Relaxed structures: LaCuO2

Biaxial strain was applied to LaCuO2 in the (11-20) plane. Positive strain is tensile. The atoms and the rest of the lattice relaxed, so that the only stress is the imposed one.

LaCuO2 (R-3m), relaxed in HSE06 (our DFT code):
{"group": "R-3m", "cell": {"a": 3.835, "c": 17.035}, "sites": [["Cu", "3b", 0, 0, 0.5], ["La", "3a", 0, 0, 0], ["O", "6c", 0, 0, 0.3939]]}

LaCuO2 (R-3m), relaxed in vdW-DF (SIESTA):
{"group": "R-3m", "cell": {"a": 3.905, "c": 17.51}, "sites": [["Cu", "3b", 0, 0, 0.5], ["La", "3a", 0, 0, 0], ["O", "6c", 0, 0, 0.3936]]}

LaCuO2 (R-3m), -3% biaxial strain in the (11-20) plane, relaxed in HSE06 (our DFT code):
{"group": "C2/m", "cell": {"a": 6.443, "b": 3.94, "c": 5.912, "beta": 111.3}, "sites": [["Cu", "2d", 0, 0.5, 0.5], ["La", "2a", 0, 0, 0], ["O", "4i", 0.1036, 0.5, 0.823]]}

LaCuO2 (R-3m), -3% biaxial strain in the (11-20) plane, relaxed in PBEsol (our DFT code):
{"group": "C2/m", "cell": {"a": 6.424, "b": 3.935, "c": 5.826, "beta": 111.57}, "sites": [["Cu", "2d", 0, 0.5, 0.5], ["La", "2a", 0, 0, 0], ["O", "4i", 0.1038, 0.5, 0.8254]]}

LaCuO2 (R-3m), -3% biaxial strain in the (11-20) plane, relaxed in r2SCAN (our DFT code):
{"group": "C2/m", "cell": {"a": 6.473, "b": 3.964, "c": 5.872, "beta": 111.56}, "sites": [["Cu", "2d", 0, 0.5, 0.5], ["La", "2a", 0, 0, 0], ["O", "4i", 0.1035, 0.5, 0.8239]]}

LaCuO2 (R-3m), -3% biaxial strain in the (11-20) plane, relaxed in vdW-DF (SIESTA):
{"group": "C2/m", "cell": {"a": 6.561, "b": 4.011, "c": 6.069, "beta": 111.12}, "sites": [["Cu", "2d", 0, 0.5, 0.5], ["La", "2a", 0, 0, 0], ["O", "4i", 0.1037, 0.5, 0.8234]]}

LaCuO2 (R-3m), -1.5% biaxial strain in the (11-20) plane, relaxed in HSE06 (our DFT code):
{"group": "C2/m", "cell": {"a": 6.543, "b": 3.886, "c": 6.003, "beta": 111.3}, "sites": [["Cu", "2d", 0, 0.5, 0.5], ["La", "2a", 0, 0, 0], ["O", "4i", 0.1051, 0.5, 0.8206]]}

LaCuO2 (R-3m), -1.5% biaxial strain in the (11-20) plane, relaxed in PBEsol (our DFT code):
{"group": "C2/m", "cell": {"a": 6.524, "b": 3.878, "c": 5.916, "beta": 111.57}, "sites": [["Cu", "2d", 0, 0.5, 0.5], ["La", "2a", 0, 0, 0], ["O", "4i", 0.1054, 0.5, 0.8227]]}

LaCuO2 (R-3m), -1.5% biaxial strain in the (11-20) plane, relaxed in r2SCAN (our DFT code):
{"group": "C2/m", "cell": {"a": 6.573, "b": 3.907, "c": 5.963, "beta": 111.56}, "sites": [["Cu", "2d", 0, 0.5, 0.5], ["La", "2a", 0, 0, 0], ["O", "4i", 0.1051, 0.5, 0.8213]]}

LaCuO2 (R-3m), -1.5% biaxial strain in the (11-20) plane, relaxed in vdW-DF (SIESTA):
{"group": "C2/m", "cell": {"a": 6.663, "b": 3.954, "c": 6.163, "beta": 111.12}, "sites": [["Cu", "2d", 0, 0.5, 0.5], ["La", "2a", 0, 0, 0], ["O", "4i", 0.1054, 0.5, 0.8211]]}

LaCuO2 (R-3m), +1.5% biaxial strain in the (11-20) plane, relaxed in HSE06 (our DFT code):
{"group": "C2/m", "cell": {"a": 6.742, "b": 3.788, "c": 6.186, "beta": 111.3}, "sites": [["Cu", "2d", 0, 0.5, 0.5], ["La", "2a", 0, 0, 0], ["O", "4i", 0.1066, 0.5, 0.8164]]}

LaCuO2 (R-3m), +1.5% biaxial strain in the (11-20) plane, relaxed in PBEsol (our DFT code):
{"group": "C2/m", "cell": {"a": 6.722, "b": 3.773, "c": 6.096, "beta": 111.57}, "sites": [["Cu", "2d", 0, 0.5, 0.5], ["La", "2a", 0, 0, 0], ["O", "4i", 0.1076, 0.5, 0.8177]]}

LaCuO2 (R-3m), +1.5% biaxial strain in the (11-20) plane, relaxed in r2SCAN (our DFT code):
{"group": "C2/m", "cell": {"a": 6.773, "b": 3.802, "c": 6.144, "beta": 111.56}, "sites": [["Cu", "2d", 0, 0.5, 0.5], ["La", "2a", 0, 0, 0], ["O", "4i", 0.107, 0.5, 0.8165]]}

LaCuO2 (R-3m), +1.5% biaxial strain in the (11-20) plane, relaxed in vdW-DF (SIESTA):
{"group": "C2/m", "cell": {"a": 6.866, "b": 3.857, "c": 6.351, "beta": 111.12}, "sites": [["Cu", "2d", 0, 0.5, 0.5], ["La", "2a", 0, 0, 0], ["O", "4i", 0.1071, 0.5, 0.8173]]}

LaCuO2 (R-3m), +3% biaxial strain in the (11-20) plane, relaxed in HSE06 (our DFT code):
{"group": "C2/m", "cell": {"a": 6.842, "b": 3.745, "c": 6.277, "beta": 111.3}, "sites": [["Cu", "2d", 0, 0.5, 0.5], ["La", "2a", 0, 0, 0], ["O", "4i", 0.1064, 0.5, 0.8146]]}

LaCuO2 (R-3m), +3% biaxial strain in the (11-20) plane, relaxed in PBEsol (our DFT code):
{"group": "C2/m", "cell": {"a": 6.822, "b": 3.726, "c": 6.186, "beta": 111.57}, "sites": [["Cu", "2d", 0, 0.5, 0.5], ["La", "2a", 0, 0, 0], ["O", "4i", 0.1078, 0.5, 0.8155]]}

LaCuO2 (R-3m), +3% biaxial strain in the (11-20) plane, relaxed in r2SCAN (our DFT code):
{"group": "C2/m", "cell": {"a": 6.873, "b": 3.755, "c": 6.235, "beta": 111.56}, "sites": [["Cu", "2d", 0, 0.5, 0.5], ["La", "2a", 0, 0, 0], ["O", "4i", 0.107, 0.5, 0.8143]]}

LaCuO2 (R-3m), +3% biaxial strain in the (11-20) plane, relaxed in vdW-DF (SIESTA):
{"group": "C2/m", "cell": {"a": 6.967, "b": 3.816, "c": 6.445, "beta": 111.12}, "sites": [["Cu", "2d", 0, 0.5, 0.5], ["La", "2a", 0, 0, 0], ["O", "4i", 0.1068, 0.5, 0.8155]]}

LaCuO2 (R-3m), +3% biaxial strain in the (11-20) plane, other dimensions held, relaxed in HSE06 (our DFT code):
{"group": "C2/m", "cell": {"a": 6.842, "b": 3.835, "c": 6.277, "beta": 111.3}, "sites": [["Cu", "2d", 0, 0.5, 0.5], ["La", "2a", 0, 0, 0], ["O", "4i", 0.1055, 0.5, 0.8157]]}

LaCuO2 (R-3m), +3% biaxial strain in the (11-20) plane, other dimensions held, relaxed in PBEsol (our DFT code):
{"group": "C2/m", "cell": {"a": 6.822, "b": 3.824, "c": 6.186, "beta": 111.57}, "sites": [["Cu", "2d", 0, 0.5, 0.5], ["La", "2a", 0, 0, 0], ["O", "4i", 0.1063, 0.5, 0.8167]]}

LaCuO2 (R-3m), +3% biaxial strain in the (11-20) plane, other dimensions held, relaxed in r2SCAN (our DFT code):
{"group": "C2/m", "cell": {"a": 6.873, "b": 3.853, "c": 6.235, "beta": 111.56}, "sites": [["Cu", "2d", 0, 0.5, 0.5], ["La", "2a", 0, 0, 0], ["O", "4i", 0.1057, 0.5, 0.8155]]}

LaCuO2 (R-3m), +3% biaxial strain in the (11-20) plane, other dimensions held, relaxed in vdW-DF (SIESTA):
{"group": "C2/m", "cell": {"a": 6.967, "b": 3.905, "c": 6.445, "beta": 111.12}, "sites": [["Cu", "2d", 0, 0.5, 0.5], ["La", "2a", 0, 0, 0], ["O", "4i", 0.1058, 0.5, 0.8167]]}
